Relaxed structures: RhCo

The crystal structure of RhCo was changed from P-3m1 to CuPt type or CsCl type. The composition was held, and the atoms and the lattice relaxed within each structure's symmetry.

RhCo (P-3m1), spin-polarized, relaxed in PBE (Quantum ESPRESSO):
{"group": "P-3m1", "cell": {"a": 2.642, "c": 12.638}, "sites": [["Co", "1a", 0, 0, 0], ["Co", "2d", "1/3", "2/3", 0.1545], ["Rh", "1b", 0, 0, 0.5], ["Rh", "2d", "1/3", "2/3", 0.6788]]}

RhCo (P-3m1), spin-polarized, relaxed in PW91 (VASP):
{"group": "P-3m1", "cell": {"a": 2.642, "c": 12.615}, "sites": [["Co", "1a", 0, 0, 0], ["Co", "2d", "1/3", "2/3", 0.1541], ["Rh", "1b", 0, 0, 0.5], ["Rh", "2d", "1/3", "2/3", 0.6791]]}

RhCo (R-3m), spin-polarized, relaxed in PBE (Quantum ESPRESSO):
{"group": "R-3m", "cell": {"a": 2.646, "c": 12.728}, "sites": [["Co", "3a", 0, 0, 0], ["Rh", "3b", 0, 0, 0.5]]}

RhCo (R-3m), spin-polarized, relaxed in PW91 (VASP):
{"group": "R-3m", "cell": {"a": 2.643, "c": 12.688}, "sites": [["Co", "3a", 0, 0, 0], ["Rh", "3b", 0, 0, 0.5]]}

RhCo (R-3m), spin-polarized, relaxed in r2SCAN (VASP):
{"group": "R-3m", "cell": {"a": 2.635, "c": 12.65}, "sites": [["Co", "3a", 0, 0, 0], ["Rh", "3b", 0, 0, 0.5]]}

RhCo (Pm-3m), spin-polarized, unstable to distortion according to a learned potential, relaxed in PW91 (VASP):
{"group": "Pm-3m", "cell": {"a": 2.969}, "sites": [["Co", "1a", 0, 0, 0], ["Rh", "1b", 0.5, 0.5, 0.5]]}

RhCo (Pm-3m), spin-polarized, unstable to distortion according to a learned potential, relaxed in r2SCAN (VASP):
{"group": "Pm-3m", "cell": {"a": 2.96}, "sites": [["Co", "1a", 0, 0, 0], ["Rh", "1b", 0.5, 0.5, 0.5]]}
